Relaxed structures: Cd3ZnSe4

A uniaxial stress strained Cd3ZnSe4 along [100]. Positive strain is tensile. Indices refer to the conventional cell of the ordered crystal (Pm). On the hexagonal axes of the simpler crystal in which Zn and Cd aren't told apart, [100] is of the type <0001>. The atoms and the rest of the lattice relaxed, so that the only stress is the imposed one.

Cd3ZnSe4 (Pm), relaxed in LDA (CP2K):
{"group": "Pm", "cell": {"a": 6.867, "b": 4.171, "c": 7.263, "beta": 90.06}, "sites": [["Cd", "1a", 0.4993, 0, 0.8405], ["Cd", "1b", 0.0015, 0.5, 0.6643], ["Cd", "1b", 0.4939, 0.5, 0.3267], ["Se", "1a", 0.1194, 0, 0.8517], ["Se", "1a", 0.6473, 0, 0.1693], ["Se", "1b", 0.1128, 0.5, 0.3167], ["Se", "1b", 0.6212, 0.5, 0.6635], ["Zn", "1a", 0.0011, 0, 0.1673]]}

Cd3ZnSe4 (Pm), +0.8% uniaxial strain along [100], relaxed in r2SCAN (VASP):
{"group": "Pm", "cell": {"a": 7.02, "b": 4.228, "c": 7.372, "beta": 90.07}, "sites": [["Cd", "1a", 0.4986, 0, 0.8402], ["Cd", "1b", 0.4939, 0.5, 0.3259], ["Cd", "1b", 0.9997, 0.5, 0.6652], ["Se", "1a", 0.1201, 0, 0.8523], ["Se", "1a", 0.6486, 0, 0.1685], ["Se", "1b", 0.1139, 0.5, 0.3175], ["Se", "1b", 0.6213, 0.5, 0.663], ["Zn", "1a", 0.0005, 0, 0.1673]]}

Cd3ZnSe4 (Pm), +0.8% uniaxial strain along [100], relaxed in PBEsol (VASP):
{"group": "Pm", "cell": {"a": 6.969, "b": 4.201, "c": 7.312, "beta": 90.06}, "sites": [["Cd", "1a", 0.4988, 0, 0.841], ["Cd", "1b", 0.4935, 0.5, 0.327], ["Cd", "1b", 0.9998, 0.5, 0.6644], ["Se", "1a", 0.1204, 0, 0.8508], ["Se", "1a", 0.6479, 0, 0.1696], ["Se", "1b", 0.1139, 0.5, 0.317], ["Se", "1b", 0.6215, 0.5, 0.6639], ["Zn", "1a", 0.0007, 0, 0.1663]]}

Cd3ZnSe4 (Pm), +0.8% uniaxial strain along [100], relaxed in LDA (CP2K):
{"group": "Pm", "cell": {"a": 6.921, "b": 4.161, "c": 7.245, "beta": 90.06}, "sites": [["Cd", "1a", 0.4982, 0, 0.8406], ["Cd", "1b", 0.0001, 0.5, 0.6644], ["Cd", "1b", 0.4931, 0.5, 0.3265], ["Se", "1a", 0.1205, 0, 0.8516], ["Se", "1a", 0.6484, 0, 0.1692], ["Se", "1b", 0.1139, 0.5, 0.3169], ["Se", "1b", 0.6221, 0.5, 0.6635], ["Zn", "1a", 0.0004, 0, 0.1673]]}

Cd3ZnSe4 (Pm), +1.6% uniaxial strain along [100], relaxed in r2SCAN (VASP):
{"group": "Pm", "cell": {"a": 7.076, "b": 4.219, "c": 7.353, "beta": 90.06}, "sites": [["Cd", "1a", 0.4976, 0, 0.8406], ["Cd", "1b", 0.4931, 0.5, 0.3262], ["Cd", "1b", 0.9985, 0.5, 0.665], ["Se", "1a", 0.1211, 0, 0.8519], ["Se", "1a", 0.6495, 0, 0.1687], ["Se", "1b", 0.1148, 0.5, 0.3173], ["Se", "1b", 0.6223, 0.5, 0.6633], ["Zn", "1a", 0.9996, 0, 0.1669]]}

Cd3ZnSe4 (Pm), +1.6% uniaxial strain along [100], relaxed in PBEsol (VASP):
{"group": "Pm", "cell": {"a": 7.025, "b": 4.191, "c": 7.295, "beta": 90.05}, "sites": [["Cd", "1a", 0.4976, 0, 0.8411], ["Cd", "1b", 0.4927, 0.5, 0.3268], ["Cd", "1b", 0.9983, 0.5, 0.6645], ["Se", "1a", 0.1214, 0, 0.8507], ["Se", "1a", 0.649, 0, 0.1695], ["Se", "1b", 0.1149, 0.5, 0.3171], ["Se", "1b", 0.6224, 0.5, 0.6639], ["Zn", "1a", 0.0001, 0, 0.1663]]}

Cd3ZnSe4 (Pm), +1.6% uniaxial strain along [100], relaxed in LDA (CP2K):
{"group": "Pm", "cell": {"a": 6.976, "b": 4.151, "c": 7.227, "beta": 90.06}, "sites": [["Cd", "1a", 0.4971, 0, 0.8407], ["Cd", "1b", 0.4923, 0.5, 0.3264], ["Cd", "1b", 0.9987, 0.5, 0.6645], ["Se", "1a", 0.1215, 0, 0.8515], ["Se", "1a", 0.6494, 0, 0.1692], ["Se", "1b", 0.1149, 0.5, 0.3169], ["Se", "1b", 0.623, 0.5, 0.6635], ["Zn", "1a", 0.9997, 0, 0.1672]]}

Cd3ZnSe4 (Pm), +2.4% uniaxial strain along [100], relaxed in r2SCAN (VASP):
{"group": "Pm", "cell": {"a": 7.131, "b": 4.209, "c": 7.335, "beta": 90.06}, "sites": [["Cd", "1a", 0.4964, 0, 0.8409], ["Cd", "1b", 0.4924, 0.5, 0.3261], ["Cd", "1b", 0.9969, 0.5, 0.665], ["Se", "1a", 0.122, 0, 0.8516], ["Se", "1a", 0.6507, 0, 0.1688], ["Se", "1b", 0.1158, 0.5, 0.3174], ["Se", "1b", 0.623, 0.5, 0.6635], ["Zn", "1a", 0.9993, 0, 0.1666]]}

Cd3ZnSe4 (Pm), +2.4% uniaxial strain along [100], relaxed in PBEsol (VASP):
{"group": "Pm", "cell": {"a": 7.08, "b": 4.181, "c": 7.277, "beta": 90.05}, "sites": [["Cd", "1a", 0.4966, 0, 0.8411], ["Cd", "1b", 0.4919, 0.5, 0.3265], ["Cd", "1b", 0.9971, 0.5, 0.6647], ["Se", "1a", 0.1224, 0, 0.8507], ["Se", "1a", 0.6499, 0, 0.1694], ["Se", "1b", 0.1159, 0.5, 0.3174], ["Se", "1b", 0.6233, 0.5, 0.6638], ["Zn", "1a", 0.9995, 0, 0.1664]]}

Cd3ZnSe4 (Pm), +2.4% uniaxial strain along [100], relaxed in LDA (CP2K):
{"group": "Pm", "cell": {"a": 7.031, "b": 4.141, "c": 7.21, "beta": 90.05}, "sites": [["Cd", "1a", 0.496, 0, 0.8409], ["Cd", "1b", 0.4915, 0.5, 0.3263], ["Cd", "1b", 0.9973, 0.5, 0.6645], ["Se", "1a", 0.1224, 0, 0.8513], ["Se", "1a", 0.6504, 0, 0.1692], ["Se", "1b", 0.1159, 0.5, 0.317], ["Se", "1b", 0.6239, 0.5, 0.6636], ["Zn", "1a", 0.9991, 0, 0.1671]]}

Cd3ZnSe4 (Pm), +2.4% uniaxial strain along [100], other dimensions held, relaxed in r2SCAN (VASP):
{"group": "Pm", "cell": {"a": 7.131, "b": 4.239, "c": 7.39, "beta": 90.07}, "sites": [["Cd", "1a", 0.4973, 0, 0.8404], ["Cd", "1b", 0.4936, 0.5, 0.3262], ["Cd", "1b", 0.9978, 0.5, 0.6653], ["Se", "1a", 0.1212, 0, 0.8519], ["Se", "1a", 0.6495, 0, 0.1684], ["Se", "1b", 0.1153, 0.5, 0.3177], ["Se", "1b", 0.6223, 0.5, 0.6634], ["Zn", "1a", 0.9995, 0, 0.1668]]}

Cd3ZnSe4 (Pm), +2.4% uniaxial strain along [100], other dimensions held, relaxed in PBEsol (VASP):
{"group": "Pm", "cell": {"a": 7.08, "b": 4.212, "c": 7.33, "beta": 90.06}, "sites": [["Cd", "1a", 0.4975, 0, 0.8409], ["Cd", "1b", 0.4931, 0.5, 0.3269], ["Cd", "1b", 0.998, 0.5, 0.6648], ["Se", "1a", 0.1216, 0, 0.8506], ["Se", "1a", 0.6488, 0, 0.1692], ["Se", "1b", 0.1153, 0.5, 0.3174], ["Se", "1b", 0.6226, 0.5, 0.664], ["Zn", "1a", 0.9997, 0, 0.1662]]}

Cd3ZnSe4 (Pm), +2.4% uniaxial strain along [100], other dimensions held, relaxed in LDA (CP2K):
{"group": "Pm", "cell": {"a": 7.031, "b": 4.17, "c": 7.263, "beta": 90.06}, "sites": [["Cd", "1a", 0.4969, 0, 0.8406], ["Cd", "1b", 0.4926, 0.5, 0.3266], ["Cd", "1b", 0.9982, 0.5, 0.6646], ["Se", "1a", 0.1217, 0, 0.8514], ["Se", "1a", 0.6493, 0, 0.1689], ["Se", "1b", 0.1153, 0.5, 0.3171], ["Se", "1b", 0.6232, 0.5, 0.6637], ["Zn", "1a", 0.9994, 0, 0.1669]]}
